Relaxed structures: Ti2WCo

In Ti2WCo, a fraction x of the Co atoms was replaced by Ni. Every composition used one cell of 12 atoms with 3 of these sites, and the atoms and the lattice relaxed.

Ti2WCo (Cmmm), spin-polarized, relaxed in r2SCAN (our DFT code):
{"group": "Cmmm", "cell": {"a": 4.348, "b": 4.351, "c": 6.19}, "sites": [["Co", "2c", 0, 0.5, 0.5], ["Ti", "4k", 0, 0, 0.2603], ["W", "2b", 0, 0.5, 0]]}

Ti2WCo (Cmmm), spin-polarized, relaxed in PBEsol (our DFT code):
{"group": "Cmmm", "cell": {"a": 4.304, "b": 4.307, "c": 6.103}, "sites": [["Co", "2c", 0, 0.5, 0.5], ["Ti", "4k", 0, 0, 0.2617], ["W", "2b", 0, 0.5, 0]]}

Ti2WCo (Cmmm), spin-polarized, relaxed in vdW-DF2 (VASP):
{"group": "Cmmm", "cell": {"a": 4.43, "b": 4.433, "c": 6.302}, "sites": [["Co", "2c", 0, 0.5, 0.5], ["Ti", "4k", 0, 0, 0.2607], ["W", "2b", 0, 0.5, 0]]}

Ti2WCo (Cmmm), spin-polarized, relaxed in HSE06 (our DFT code):
{"group": "Cmmm", "cell": {"a": 4.359, "b": 4.365, "c": 6.255}, "sites": [["Co", "2c", 0, 0.5, 0.5], ["Ti", "4k", 0, 0, 0.2586], ["W", "2b", 0, 0.5, 0]]}

Ti6W3Co2Ni (Cmmm), relaxed in PBEsol (our DFT code):
{"group": "Cmmm", "cell": {"a": 4.331, "b": 12.981, "c": 6.07}, "sites": [["Co", "4j", 0, 0.1684, 0.5], ["Ni", "2c", 0, 0.5, 0.5], ["Ti", "4k", 0, 0, 0.2591], ["Ti", "8n", 0, 0.332, 0.2603], ["W", "2b", 0, 0.5, 0], ["W", "4i", 0, 0.1662, 0]]}

Ti6W3Co2Ni (Cmmm), relaxed in vdW-DF2 (VASP) (doubtful: the cells may be in different spin or electronic states, so their differences needn't come from the stated change):
{"group": "Cmmm", "cell": {"a": 4.458, "b": 13.362, "c": 6.262}, "sites": [["Co", "4j", 0, 0.1683, 0.5], ["Ni", "2c", 0, 0.5, 0.5], ["Ti", "4k", 0, 0, 0.2581], ["Ti", "8n", 0, 0.3318, 0.2596], ["W", "2b", 0, 0.5, 0], ["W", "4i", 0, 0.1662, 0]]}

Ti6W3Co2Ni (Cmmm), relaxed in HSE06 (our DFT code) (doubtful: the cells may be in different spin or electronic states, so their differences needn't come from the stated change):
{"group": "Cmmm", "cell": {"a": 4.34, "b": 13.015, "c": 6.155}, "sites": [["Co", "4j", 0, 0.169, 0.5], ["Ni", "2c", 0, 0.5, 0.5], ["Ti", "4k", 0, 0, 0.2565], ["Ti", "8n", 0, 0.3315, 0.2586], ["W", "2b", 0, 0.5, 0], ["W", "4i", 0, 0.1661, 0]]}

Ti6W3CoNi2 (Cmmm), relaxed in PBEsol (our DFT code):
{"group": "Cmmm", "cell": {"a": 4.355, "b": 13.051, "c": 6.041}, "sites": [["Co", "2c", 0, 0.5, 0.5], ["Ni", "4j", 0, 0.165, 0.5], ["Ti", "4k", 0, 0, 0.258], ["Ti", "8n", 0, 0.3349, 0.2571], ["W", "2b", 0, 0.5, 0], ["W", "4i", 0, 0.1672, 0]]}

Ti2WNi (Cmmm), relaxed in r2SCAN (our DFT code) (doubtful: the cells may be in different spin or electronic states, so their differences needn't come from the stated change):
{"group": "Cmmm", "cell": {"a": 4.4, "b": 4.406, "c": 6.064}, "sites": [["Ni", "2c", 0, 0.5, 0.5], ["Ti", "4k", 0, 0, 0.2545], ["W", "2b", 0, 0.5, 0]]}

Ti2WNi (Cmmm), relaxed in PBEsol (our DFT code):
{"group": "Cmmm", "cell": {"a": 4.375, "b": 4.378, "c": 6.01}, "sites": [["Ni", "2c", 0, 0.5, 0.5], ["Ti", "4k", 0, 0, 0.2547], ["W", "2b", 0, 0.5, 0]]}

Ti2WNi (Cmmm), relaxed in HSE06 (our DFT code) (doubtful: the cells may be in different spin or electronic states, so their differences needn't come from the stated change):
{"group": "Cmmm", "cell": {"a": 4.398, "b": 4.401, "c": 6.072}, "sites": [["Ni", "2c", 0, 0.5, 0.5], ["Ti", "4k", 0, 0, 0.252], ["W", "2b", 0, 0.5, 0]]}
